Computed properties of NaAu2N (P4/mmm)

This crystal was modelled from AgCu2N (P4/mmm; itself made from Cu3N by substitution) by replacing Cu by Li, then replacing Li by Au, then replacing Ag by Na.

PBEsol: plane-wave DFT (VASP), gave the structure
HSE06: hybrid DFT (VASP), at the PBEsol geometry
SevenNet-l3i5: machine-learned potential, relaxed for itself
LDA: plane-wave DFT (Quantum ESPRESSO), relaxed for itself

Computing times, on virtual CPUs of a shared server
Method | k-points | One run
PBEsol (VASP) | 7×7×7 | not given
LDA (Quantum ESPRESSO) | 7×7×7 | 2.3 min on 1 CPU
r2SCAN (GPAW) | 7×7×7 | not given
HSE06 (VASP) | 4×4×4 | not given
SevenNet-l3i5 | n/a | under 1 s on 1 CPU
One run is the wall time to compute the 4-atom cell from scratch, at fixed geometry with those k-points, plus any analysis of its bands, orbitals and charges, which differs between methods.

A machine-learned potential finds that this structure, once disturbed, distorts and gains at least 167 meV per atom.

The crystal is tetragonal (P4/mmm). Its primitive cell in extended XYZ format, in Å:
4
Lattice="-4.1443 0 0 0 -4.1443 0 0 0 4.8752" pbc="T T T"
N 0 0 0
Au 0 -2.072 0
Au -2.072 0 0
Na 0 0 2.438

At 0 K, PBEsol finds it unstable, with imaginary vibration at the zone centre (down to 141i cm⁻¹). In PBEsol it is unstable against its elements.

Property | Method and value
Band gap (eV) | PBEsol gives 0.00, HSE06 gives 0.18, LDA gives 0.00
Formation energy (eV/atom) | PBEsol gives 0.353, SevenNet-l3i5 gives 0.307
Volume per atom (Å³) | PBEsol gives 20.93, SevenNet-l3i5 gives 21.24, LDA gives 20.10
Bulk modulus (GPa) | PBEsol gives 68, SevenNet-l3i5 gives 69
Highest TO phonon at Γ (cm⁻¹) | PBEsol gives 507, SevenNet-l3i5 gives 588

It has no band gap in PBEsol. Local-orbital RPBE in the program SIESTA disagrees on the volume per atom, giving 22.94 Å³.